Relaxed structures: TiSnS4

In TiSnS4, a fraction x of the Sn atoms was replaced by Nb. Every composition used one cell of 12 atoms with 2 of these sites, and the atoms and the lattice relaxed.

TiNbS4 (P-1), relaxed in PBE+D3(BJ) (VASP):
{"group": "P-1", "cell": {"a": 3.332, "b": 5.784, "c": 6.543, "alpha": 63.83, "beta": 75.26, "gamma": 89.99}, "sites": [["Nb", "1a", 0, 0, 0], ["S", "2i", 0.1311, 0.7937, 0.7375], ["S", "2i", 0.3661, 0.6944, 0.268], ["Ti", "1e", 0.5, 0.5, 0]]}
